Relaxed structures: Fe3Co2Ni7

Biaxial strain was applied to Fe3Co2Ni7 in the (001) plane. Positive strain is tensile. The atoms and the rest of the lattice relaxed, so that the only stress is the imposed one.

Fe3Co2Ni7 (Pmm2), +1.2% biaxial strain in the (001) plane, spin-polarized, relaxed in PBEsol (VASP):
{"group": "Pmm2", "cell": {"a": 3.52, "b": 3.533, "c": 10.312}, "sites": [["Co", "1c", 0.5, 0, 0.1674], ["Co", "1d", 0.5, 0.5, 0.332], ["Fe", "1a", 0, 0, 0.0025], ["Fe", "1a", 0, 0, 0.3316], ["Fe", "1a", 0, 0, 0.6666], ["Ni", "1b", 0, 0.5, 0.1651], ["Ni", "1b", 0, 0.5, 0.4998], ["Ni", "1b", 0, 0.5, 0.8339], ["Ni", "1c", 0.5, 0, 0.5002], ["Ni", "1c", 0.5, 0, 0.8334], ["Ni", "1d", 0.5, 0.5, 0.6679], ["Ni", "1d", 0.5, 0.5, 0.9997]]}

Fe3Co2Ni7 (Pmm2), +2.4% biaxial strain in the (001) plane, spin-polarized, relaxed in PBEsol (VASP):
{"group": "Pmm2", "cell": {"a": 3.562, "b": 3.575, "c": 10.167}, "sites": [["Co", "1c", 0.5, 0, 0.1675], ["Co", "1d", 0.5, 0.5, 0.3319], ["Fe", "1a", 0, 0, 0.0026], ["Fe", "1a", 0, 0, 0.3315], ["Fe", "1a", 0, 0, 0.6667], ["Ni", "1b", 0, 0.5, 0.1652], ["Ni", "1b", 0, 0.5, 0.4997], ["Ni", "1b", 0, 0.5, 0.8339], ["Ni", "1c", 0.5, 0, 0.5003], ["Ni", "1c", 0.5, 0, 0.8334], ["Ni", "1d", 0.5, 0.5, 0.6679], ["Ni", "1d", 0.5, 0.5, 0.9996]]}

Fe3Co2Ni7 (Pmm2), +3.6% biaxial strain in the (001) plane, spin-polarized, relaxed in PBEsol (VASP):
{"group": "Pmm2", "cell": {"a": 3.604, "b": 3.617, "c": 10.014}, "sites": [["Co", "1c", 0.5, 0, 0.1675], ["Co", "1d", 0.5, 0.5, 0.3318], ["Fe", "1a", 0, 0, 0.0026], ["Fe", "1a", 0, 0, 0.3314], ["Fe", "1a", 0, 0, 0.6668], ["Ni", "1b", 0, 0.5, 0.1652], ["Ni", "1b", 0, 0.5, 0.4997], ["Ni", "1b", 0, 0.5, 0.8338], ["Ni", "1c", 0.5, 0, 0.5004], ["Ni", "1c", 0.5, 0, 0.8334], ["Ni", "1d", 0.5, 0.5, 0.6679], ["Ni", "1d", 0.5, 0.5, 0.9996]]}

Fe3Co2Ni7 (Pmm2), +3.6% biaxial strain in the (001) plane, other dimensions held, spin-polarized, relaxed in PBEsol (VASP):
{"group": "Pmm2", "cell": {"a": 3.604, "b": 3.617, "c": 10.456}, "sites": [["Co", "1c", 0.5, 0, 0.1677], ["Co", "1d", 0.5, 0.5, 0.3316], ["Fe", "1a", 0, 0, 0.003], ["Fe", "1a", 0, 0, 0.3314], ["Fe", "1a", 0, 0, 0.6666], ["Ni", "1b", 0, 0.5, 0.165], ["Ni", "1b", 0, 0.5, 0.4995], ["Ni", "1b", 0, 0.5, 0.834], ["Ni", "1c", 0.5, 0, 0.5002], ["Ni", "1c", 0.5, 0, 0.8334], ["Ni", "1d", 0.5, 0.5, 0.6679], ["Ni", "1d", 0.5, 0.5, 0.9998]]}
